Relaxed structures: Sc2AgGa

One point defect at a time was put into Sc2AgGa: Sc vacancy; Ag-on-Sc antisite; Ga-on-Ag antisite. The perfect cell has 32 atoms. Its lattice was held, and the atoms relaxed.

Sc2AgGa (Fm-3m), relaxed in r2SCAN+rVV10:
{"group": "Fm-3m", "cell": {"a": 6.746}, "sites": [["Ag", "4a", 0, 0, 0], ["Ga", "4b", 0, 0, 0.5], ["Sc", "8c", 0.25, 0.25, 0.25]]}

A neutral Sc vacancy in Sc2AgGa (Fm-3m), 32-atom cell, relaxed in r2SCAN:
{"group": "F-43m", "cell": {"a": 13.543}, "sites": [["Ag", "16e", 0.1093, 0.3907, 0.3907], ["Ag", "16e", 0.1264, 0.1264, 0.6264], ["Ga", "16e", 0.1201, 0.1201, 0.8799], ["Ga", "16e", 0.124, 0.124, 0.376], ["Sc", "4b", 0, 0, 0.5], ["Sc", "4c", 0.25, 0.25, 0.25], ["Sc", "4d", 0.25, 0.25, 0.75], ["Sc", "24f", 0, 0, 0.2501], ["Sc", "24g", 0.003, 0.25, 0.25]]}

A neutral Sc vacancy in Sc2AgGa (Fm-3m), 32-atom cell, relaxed in PBEsol:
{"group": "F-43m", "cell": {"a": 13.425}, "sites": [["Ag", "16e", 0.1118, 0.1118, 0.1118], ["Ag", "16e", 0.1263, 0.1263, 0.6263], ["Ga", "16e", 0.1193, 0.1193, 0.8807], ["Ga", "16e", 0.1241, 0.1241, 0.3759], ["Sc", "4b", 0, 0, 0.5], ["Sc", "4c", 0.25, 0.25, 0.25], ["Sc", "4d", 0.25, 0.25, 0.75], ["Sc", "24f", 0, 0, 0.25], ["Sc", "24g", 0.0027, 0.25, 0.25]]}

A neutral Sc vacancy in Sc2AgGa (Fm-3m), 32-atom cell, relaxed in r2SCAN+rVV10:
{"group": "F-43m", "cell": {"a": 13.492}, "sites": [["Ag", "16e", 0.1067, 0.1067, 0.1067], ["Ag", "16e", 0.1267, 0.1267, 0.6267], ["Ga", "16e", 0.1195, 0.1195, 0.8805], ["Ga", "16e", 0.1241, 0.1241, 0.3759], ["Sc", "4b", 0, 0, 0.5], ["Sc", "4c", 0.25, 0.25, 0.25], ["Sc", "4d", 0.25, 0.25, 0.75], ["Sc", "24f", 0, 0, 0.2508], ["Sc", "24g", 0.0035, 0.25, 0.25]]}

A neutral Ag-on-Sc antisite in Sc2AgGa (Fm-3m), 32-atom cell, relaxed in r2SCAN:
{"group": "F-43m", "cell": {"a": 13.543}, "sites": [["Ag", "4a", 0, 0, 0], ["Ag", "16e", 0.1239, 0.1239, 0.6239], ["Ag", "16e", 0.1254, 0.1254, 0.1254], ["Ga", "16e", 0.1235, 0.1235, 0.3765], ["Ga", "16e", 0.1235, 0.1235, 0.8765], ["Sc", "4b", 0, 0, 0.5], ["Sc", "4c", 0.25, 0.25, 0.25], ["Sc", "4d", 0.25, 0.25, 0.75], ["Sc", "24f", 0, 0, 0.2452], ["Sc", "24g", 0.0001, 0.25, 0.25]]}

A neutral Ag-on-Sc antisite in Sc2AgGa (Fm-3m), 32-atom cell, relaxed in PBEsol:
{"group": "F-43m", "cell": {"a": 13.425}, "sites": [["Ag", "4a", 0, 0, 0], ["Ag", "16e", 0.1239, 0.1239, 0.6239], ["Ag", "16e", 0.1256, 0.1256, 0.1256], ["Ga", "16e", 0.1231, 0.1231, 0.8769], ["Ga", "16e", 0.1236, 0.1236, 0.3764], ["Sc", "4b", 0, 0, 0.5], ["Sc", "4c", 0.25, 0.25, 0.25], ["Sc", "4d", 0.25, 0.25, 0.75], ["Sc", "24f", 0, 0, 0.2453], ["Sc", "24g", 0.0001, 0.25, 0.25]]}

A neutral Ag-on-Sc antisite in Sc2AgGa (Fm-3m), 32-atom cell, relaxed in r2SCAN+rVV10:
{"group": "F-43m", "cell": {"a": 13.492}, "sites": [["Ag", "4a", 0, 0, 0], ["Ag", "16e", 0.1238, 0.1238, 0.6238], ["Ag", "16e", 0.1253, 0.1253, 0.1253], ["Ga", "16e", 0.1234, 0.1234, 0.8766], ["Ga", "16e", 0.1235, 0.1235, 0.3765], ["Sc", "4b", 0, 0, 0.5], ["Sc", "4c", 0.25, 0.25, 0.25], ["Sc", "4d", 0.25, 0.25, 0.75], ["Sc", "24f", 0, 0, 0.2453], ["Sc", "24g", 0.0001, 0.25, 0.25]]}

A neutral Ga-on-Ag antisite in Sc2AgGa (Fm-3m), 32-atom cell, relaxed in r2SCAN:
{"group": "Fm-3m", "cell": {"a": 13.543}, "sites": [["Ag", "4b", 0, 0, 0.5], ["Ag", "24d", 0, 0.25, 0.25], ["Ga", "4a", 0, 0, 0], ["Ga", "8c", 0.25, 0.25, 0.25], ["Ga", "24e", 0, 0, 0.254], ["Sc", "32f", 0.1235, 0.1235, 0.1235], ["Sc", "32f", 0.1255, 0.1255, 0.3745]]}

A neutral Ga-on-Ag antisite in Sc2AgGa (Fm-3m), 32-atom cell, relaxed in PBEsol:
{"group": "Fm-3m", "cell": {"a": 13.425}, "sites": [["Ag", "4b", 0, 0, 0.5], ["Ag", "24d", 0, 0.25, 0.25], ["Ga", "4a", 0, 0, 0], ["Ga", "8c", 0.25, 0.25, 0.25], ["Ga", "24e", 0, 0, 0.2534], ["Sc", "32f", 0.1236, 0.1236, 0.1236], ["Sc", "32f", 0.1255, 0.1255, 0.3745]]}

A neutral Ga-on-Ag antisite in Sc2AgGa (Fm-3m), 32-atom cell, relaxed in r2SCAN+rVV10:
{"group": "Fm-3m", "cell": {"a": 13.492}, "sites": [["Ag", "4b", 0, 0, 0.5], ["Ag", "24d", 0, 0.25, 0.25], ["Ga", "4a", 0, 0, 0], ["Ga", "8c", 0.25, 0.25, 0.25], ["Ga", "24e", 0, 0, 0.2539], ["Sc", "32f", 0.1235, 0.1235, 0.1235], ["Sc", "32f", 0.1255, 0.1255, 0.3745]]}
